Relaxed structures: HgIn2PbCl4

Films of HgIn2PbCl4 with (010) faces were cut to different thicknesses. Each has the bulk's composition, and bare surfaces. Indices refer to the conventional cell of the ordered crystal (C2/m). The in-plane lattice was held at the bulk's, and all atoms relaxed.

HgIn2PbCl4 (C2/m), relaxed in HSE06:
{"group": "C2/m", "cell": {"a": 14.093, "b": 4.363, "c": 9.212, "beta": 114.02}, "sites": [["Cl", "4i", 0.1203, 0.5, 0.9479], ["Cl", "4i", 0.1606, 0, 0.3214], ["Hg", "2d", 0, 0.5, 0.5], ["In", "4i", 0.2027, 0, 0.7019], ["Pb", "2a", 0, 0, 0]]}

The (010) surface of HgIn2PbCl4 (C2/m), 4.3 Å film, relaxed in HSE06:
16
Lattice="13.3259 0.451 0 -2.6901 8.8107 0 0 0 15.1626" pbc="T T F"
Hg -1.345 4.405 6.443
Cl 7.872 3.278 6.486
Pb 5.318 4.631 6.503
Cl 2.763 5.984 6.486
In 3.864 0.13 6.806
In 9.462 0.321 6.806
Cl 1.078 1.564 6.867
Cl 9.558 7.698 6.867
Cl 4.24 3.067 8.295
Cl 6.396 6.195 8.295
In 1.454 4.501 8.356
In 9.182 4.761 8.356
Pb 0 0 8.66
Hg 6.663 0.225 8.719
Cl 10.771 1.804 8.676
Cl -0.136 7.457 8.676

The (010) surface of HgIn2PbCl4 (C2/m), 4.3 Å film, relaxed in PBEsol:
16
Lattice="12.4476 -0.006 0 -2.8013 8.423 0 0 0 15.1626" pbc="T T F"
Hg -1.401 4.211 6.314
Cl 1.064 1.52 6.543
Cl 8.582 6.897 6.543
Cl 7.276 2.784 6.621
Cl 2.371 5.633 6.621
In 3.868 0.145 6.837
Pb 4.823 4.209 6.77
In 5.778 8.272 6.837
In 0.955 4.063 8.325
In 8.691 4.354 8.325
Pb 0 0 8.393
Cl 9.995 1.418 8.541
Cl -0.349 6.999 8.541
Cl 3.759 2.689 8.619
Cl 5.887 5.728 8.619
Hg 6.224 -0.003 8.848

The (010) surface of HgIn2PbCl4 (C2/m), 4.3 Å film, relaxed in r2SCAN:
16
Lattice="12.773 0.0912 0 -2.8088 8.5853 0 0 0 15.1626" pbc="T T F"
Pb 4.982 4.338 6.533
Cl 7.56 3.078 6.562
Cl 2.404 5.598 6.562
In 3.774 0.152 6.654
Hg -1.404 4.293 6.7
In 6.19 8.525 6.654
Cl 0.964 1.593 6.779
Cl 9 7.084 6.779
Cl 4.018 2.745 8.383
Cl 5.947 5.931 8.383
Hg 6.387 0.046 8.462
In 1.208 4.186 8.509
In 8.757 4.49 8.509
Pb 0 0 8.63
Cl 10.195 1.351 8.601
Cl -0.23 7.325 8.601

The (010) surface of HgIn2PbCl4 (C2/m), 6.5 Å film, relaxed in HSE06:
24
Lattice="13.3259 0.451 0 -2.6901 8.8107 0 0 0 17.3253" pbc="T T F"
Hg -1.345 4.405 6.102
In 9.527 0.47 6.516
In 1.109 8.792 6.516
Cl 1.507 1.431 6.649
Pb 5.318 4.631 6.616
Cl 9.129 7.83 6.649
Cl 7.831 3.462 6.669
Cl 2.805 5.8 6.669
Pb 0 0 8.663
Hg 6.663 0.225 8.663
Cl 10.723 1.913 8.663
Cl 4.47 3.039 8.663
In 1.23 4.381 8.663
In 9.406 4.881 8.663
Cl 6.166 6.222 8.663
Cl -0.087 7.349 8.663
Cl 1.507 1.431 10.676
Cl 7.831 3.462 10.657
Pb 5.318 4.631 10.709
Cl 2.805 5.8 10.657
Cl 9.129 7.83 10.676
In 9.527 0.47 10.809
In 1.109 8.792 10.809
Hg -1.345 4.405 11.223

The (010) surface of HgIn2PbCl4 (C2/m), 6.5 Å film, relaxed in PBEsol:
24
Lattice="12.4476 -0.006 0 -2.8013 8.423 0 0 0 17.3253" pbc="T T F"
Hg -1.401 4.211 6.399
Cl 1.495 1.383 6.637
Pb 4.823 4.209 6.582
Cl 8.151 7.034 6.637
In 8.617 0.096 6.652
Cl 7.265 2.934 6.709
Cl 2.381 5.483 6.709
In 1.029 8.321 6.652
Pb 0 0 8.663
Hg 6.224 -0.003 8.663
Cl 9.95 1.518 8.663
Cl 4.01 2.668 8.663
In 0.917 3.88 8.663
In 8.729 4.537 8.663
Cl 5.637 5.749 8.663
Cl -0.304 6.899 8.663
Cl 7.265 2.934 10.617
Cl 2.381 5.483 10.617
In 8.617 0.096 10.673
Cl 1.495 1.383 10.688
Pb 4.823 4.209 10.743
Cl 8.151 7.034 10.688
In 1.029 8.321 10.673
Hg -1.401 4.211 10.927

The (010) surface of HgIn2PbCl4 (C2/m), 6.5 Å film, relaxed in r2SCAN:
24
Lattice="12.773 0.0912 0 -2.8088 8.5853 0 0 0 17.3253" pbc="T T F"
Hg -1.404 4.293 6.221
In 8.936 0.135 6.571
Cl 1.505 1.391 6.618
Pb 4.982 4.338 6.585
Cl 8.459 7.286 6.618
In 1.028 8.541 6.571
Cl 7.468 3.114 6.736
Cl 2.497 5.562 6.736
Pb 0 0 8.663
Hg 6.387 0.046 8.663
Cl 10.185 1.557 8.663
Cl 4.151 2.775 8.663
In 0.945 4.086 8.663
In 9.019 4.59 8.663
Cl 5.814 5.902 8.663
Cl -0.22 7.119 8.663
Cl 7.468 3.114 10.589
Cl 2.497 5.562 10.589
Cl 1.505 1.391 10.707
Pb 4.982 4.338 10.74
Cl 8.459 7.286 10.707
In 8.936 0.135 10.754
In 1.028 8.541 10.754
Hg -1.404 4.293 11.105

The (010) surface of HgIn2PbCl4 (C2/m), 8.7 Å film, relaxed in HSE06:
32
Lattice="13.3259 0.451 0 -2.6901 8.8107 0 0 0 19.4879" pbc="T T F"
Hg -1.345 4.405 6.014
In 3.872 0.29 6.64
Cl 1.252 1.551 6.604
Cl 7.793 3.222 6.564
Pb 5.318 4.631 6.584
Cl 2.843 6.039 6.564
Cl 9.384 7.711 6.604
In 6.764 8.972 6.64
In 1.248 4.627 8.325
In 9.388 4.634 8.325
Pb 0 0 8.439
Cl 4.271 3.055 8.434
Cl 6.365 6.207 8.434
Hg 6.663 0.225 8.64
Cl 10.683 1.722 8.603
Cl -0.047 7.54 8.603
Hg -1.345 4.405 10.848
Cl 7.961 3.36 10.885
Cl 2.675 5.902 10.885
Pb 5.318 4.631 11.049
Cl 1.047 1.576 11.054
Cl 9.589 7.686 11.054
In 9.256 0.448 11.163
In 1.38 8.814 11.163
In 1.446 4.341 12.848
In 9.19 4.92 12.848
Pb 0 0 12.903
Cl 10.851 1.86 12.924
Cl 4.066 3.08 12.884
Cl 6.57 6.181 12.884
Cl -0.215 7.402 12.924
Hg 6.663 0.225 13.474

The (010) surface of HgIn2PbCl4 (C2/m), 8.7 Å film, relaxed in PBEsol:
32
Lattice="12.4476 -0.006 0 -2.8013 8.423 0 0 0 19.4879" pbc="T T F"
Hg -1.401 4.211 6.238
Cl 1.294 1.61 6.503
Cl 8.352 6.807 6.503
Cl 7.212 2.736 6.692
Cl 2.434 5.681 6.692
In 3.936 0.159 6.786
Pb 4.823 4.209 6.763
In 5.71 8.258 6.786
Pb 0 0 8.282
In 0.915 4.126 8.401
In 8.732 4.291 8.401
Cl 9.911 1.316 8.65
Cl -0.265 7.101 8.65
Cl 3.844 2.675 8.702
Cl 5.802 5.742 8.702
Hg 6.224 -0.003 8.877
Hg -1.401 4.211 10.611
Cl 0.979 1.534 10.786
Cl 7.359 2.887 10.838
Cl 2.287 5.53 10.838
Cl 8.667 6.883 10.786
In 3.909 0.083 11.087
In 5.738 8.334 11.087
Pb 4.823 4.209 11.206
Pb 0 0 12.725
In 0.887 4.049 12.702
In 8.759 4.368 12.702
Cl 10.058 1.467 12.796
Cl -0.412 6.95 12.796
Cl 3.529 2.599 12.985
Cl 6.117 5.818 12.985
Hg 6.224 -0.003 13.25

The (010) surface of HgIn2PbCl4 (C2/m), 8.7 Å film, relaxed in r2SCAN:
32
Lattice="12.773 0.0912 0 -2.8088 8.5853 0 0 0 19.4879" pbc="T T F"
Hg -1.404 4.293 6.133
Cl 1.245 1.563 6.505
Cl 8.719 7.113 6.505
In 3.893 0.202 6.659
Cl 7.441 2.93 6.693
Pb 4.982 4.338 6.662
Cl 2.523 5.746 6.693
In 6.071 8.474 6.659
Pb 0 0 8.347
In 0.944 4.287 8.395
In 9.02 4.389 8.395
Cl 10.166 1.384 8.604
Cl 3.977 2.771 8.563
Cl 5.987 5.905 8.563
Cl -0.202 7.292 8.604
Hg 6.387 0.046 8.685
Hg -1.404 4.293 10.803
Cl 1.005 1.567 10.925
Cl 7.589 3.045 10.884
Cl 2.375 5.631 10.884
Cl 8.959 7.11 10.925
In 4.038 0.051 11.093
Pb 4.982 4.338 11.14
In 5.926 8.625 11.093
Pb 0 0 12.826
Cl 10.314 1.499 12.795
In 1.089 4.136 12.829
In 8.875 4.541 12.829
Cl -0.35 7.177 12.795
Cl 3.737 2.775 12.983
Cl 6.227 5.901 12.983
Hg 6.387 0.046 13.355

The (010) surface of HgIn2PbCl4 (C2/m), 10.8 Å film, relaxed in HSE06:
40
Lattice="13.3259 0.451 0 -2.6901 8.8107 0 0 0 21.6506" pbc="T T F"
Hg -1.345 4.405 6.091
In 9.569 0.343 6.545
In 1.067 8.919 6.545
Cl 7.835 3.383 6.607
Pb 5.318 4.631 6.606
Cl 2.801 5.879 6.607
Cl 1.397 1.547 6.678
Cl 9.238 7.714 6.678
Hg 6.663 0.225 8.382
In 1.248 4.344 8.424
In 9.388 4.917 8.424
Cl 4.394 3.022 8.542
Cl 6.242 6.239 8.542
Cl 10.725 1.859 8.622
Cl -0.089 7.403 8.622
Pb 0 0 8.664
In 9.138 0.712 10.825
Cl 1.23 1.514 10.825
Cl 7.923 3.439 10.825
Hg -1.345 4.405 10.825
Pb 5.318 4.631 10.825
Cl 2.713 5.823 10.825
Cl 9.405 7.748 10.825
In 1.498 8.549 10.825
Pb 0 0 12.986
Cl 10.725 1.859 13.028
Cl -0.089 7.403 13.028
Cl 4.394 3.022 13.109
Cl 6.242 6.239 13.109
In 1.248 4.344 13.226
In 9.388 4.917 13.226
Hg 6.663 0.225 13.269
Cl 1.397 1.547 14.973
Cl 7.835 3.383 15.044
Pb 5.318 4.631 15.045
Cl 2.801 5.879 15.044
Cl 9.238 7.714 14.973
In 9.569 0.343 15.105
In 1.067 8.919 15.105
Hg -1.345 4.405 15.559

The (010) surface of HgIn2PbCl4 (C2/m), 10.8 Å film, relaxed in PBEsol:
40
Lattice="12.4476 -0.006 0 -2.8013 8.423 0 0 0 21.6506" pbc="T T F"
Hg -1.401 4.211 6.331
Cl 1.294 1.452 6.623
Pb 4.823 4.209 6.616
Cl 8.352 6.965 6.623
In 8.709 0.008 6.656
Cl 7.26 2.868 6.717
Cl 2.387 5.549 6.717
In 0.937 8.409 6.656
Hg 6.224 -0.003 8.535
In 0.886 3.947 8.545
In 8.761 4.47 8.545
Pb 0 0 8.63
Cl 3.934 2.618 8.579
Cl 5.712 5.799 8.579
Cl 9.941 1.444 8.705
Cl -0.295 6.973 8.705
In 8.429 0.189 10.825
Cl 1.297 1.509 10.825
Cl 7.358 2.956 10.825
Hg -1.401 4.211 10.825
Pb 4.823 4.209 10.825
Cl 2.288 5.461 10.825
Cl 8.349 6.908 10.825
In 1.217 8.228 10.825
Cl 9.941 1.444 12.946
Cl -0.295 6.973 12.946
Pb 0 0 13.02
Hg 6.224 -0.003 13.116
Cl 3.934 2.618 13.072
In 0.886 3.947 13.106
In 8.761 4.47 13.106
Cl 5.712 5.799 13.072
Cl 7.26 2.868 14.933
Cl 2.387 5.549 14.933
In 8.709 0.008 14.995
Cl 1.294 1.452 15.028
Pb 4.823 4.209 15.035
Cl 8.352 6.965 15.028
In 0.937 8.409 14.995
Hg -1.401 4.211 15.32

The (010) surface of HgIn2PbCl4 (C2/m), 10.8 Å film, relaxed in r2SCAN:
40
Lattice="12.773 0.0912 0 -2.8088 8.5853 0 0 0 21.6506" pbc="T T F"
Hg -1.404 4.293 6.215
In 3.744 0.046 6.565
Cl 1.319 1.474 6.605
Pb 4.982 4.338 6.577
Cl 8.645 7.202 6.605
In 6.221 8.63 6.565
Cl 7.461 3.035 6.713
Cl 2.503 5.642 6.713
Hg 6.387 0.046 8.445
Cl 4.077 2.743 8.54
In 0.965 4.091 8.503
In 8.999 4.586 8.503
Cl 5.887 5.934 8.54
Pb 0 0 8.631
Cl 10.199 1.509 8.645
Cl -0.235 7.168 8.645
In 8.658 0.295 10.825
Cl 1.325 1.497 10.825
Cl 7.551 3.086 10.825
Hg -1.404 4.293 10.825
Pb 4.982 4.338 10.825
Cl 2.413 5.591 10.825
Cl 8.64 7.179 10.825
In 1.306 8.381 10.825
Pb 0 0 13.019
Cl 10.199 1.509 13.006
Cl -0.235 7.168 13.006
Cl 4.077 2.743 13.11
In 0.965 4.091 13.148
In 8.999 4.586 13.148
Cl 5.887 5.934 13.11
Hg 6.387 0.046 13.205
Cl 7.461 3.035 14.937
Cl 2.503 5.642 14.937
Cl 1.319 1.474 15.046
Cl 8.645 7.202 15.046
In 3.744 0.046 15.085
Pb 4.982 4.338 15.073
In 6.221 8.63 15.085
Hg -1.404 4.293 15.436
